Relaxed structures: Sb4S3Te3

Biaxial strain was applied to a sheet of Sb4S3Te3 in its plane. Positive strain is tensile. Only the atoms relaxed in the strained cells.

A sheet of Sb4S3Te3, relaxed in PBE (GPAW):
10
Lattice="4.104 0 0 0 7.1931 0 0 0 20.2784" pbc="T T F"
Te 2.052 5.988 6.423
S 0 2.437 6.939
Sb 0 4.693 8.063
Sb 2.052 1.293 8.446
Te 0 0.001 10.356
Te 2.052 3.615 10.382
Sb 0 2.296 12.305
Sb 2.052 6.011 12.65
S 2.052 1.128 13.751
S 0 4.908 13.854

A sheet of Sb4S3Te3, +0.5% biaxial strain in its plane, relaxed in PBE (GPAW):
10
Lattice="4.1241 0 0 0 7.2325 0 0 0 20.2784" pbc="T T F"
Te 2.062 6.014 6.443
S 0 2.458 6.951
Sb 0 4.712 8.069
Sb 2.062 1.306 8.451
Te 0 0.009 10.35
Te 2.062 3.627 10.385
Sb 0 2.296 12.293
Sb 2.062 6.044 12.649
S 2.062 1.126 13.733
S 0 4.953 13.843

A sheet of Sb4S3Te3, +1% biaxial strain in its plane, relaxed in PBE (GPAW):
10
Lattice="4.1446 0 0 0 7.2685 0 0 0 20.2784" pbc="T T F"
Te 2.072 6.034 6.461
S 0 2.476 6.962
Sb 0 4.73 8.076
Sb 2.072 1.318 8.456
Te 0 0.018 10.345
Te 2.072 3.636 10.389
Sb 0 2.3 12.285
Sb 2.072 6.077 12.645
S 2.072 1.124 13.717
S 0 4.995 13.83

A sheet of Sb4S3Te3, +2% biaxial strain in its plane, relaxed in PBE (GPAW):
10
Lattice="4.1857 0 0 0 7.3405 0 0 0 20.2784" pbc="T T F"
Te 2.093 6.073 6.499
S 0 2.514 6.985
Sb 0 4.763 8.091
Sb 2.093 1.341 8.465
Te 0 0.038 10.332
Te 2.093 3.65 10.397
Sb 0 2.301 12.265
Sb 2.093 6.143 12.64
S 2.093 1.12 13.684
S 0 5.089 13.81
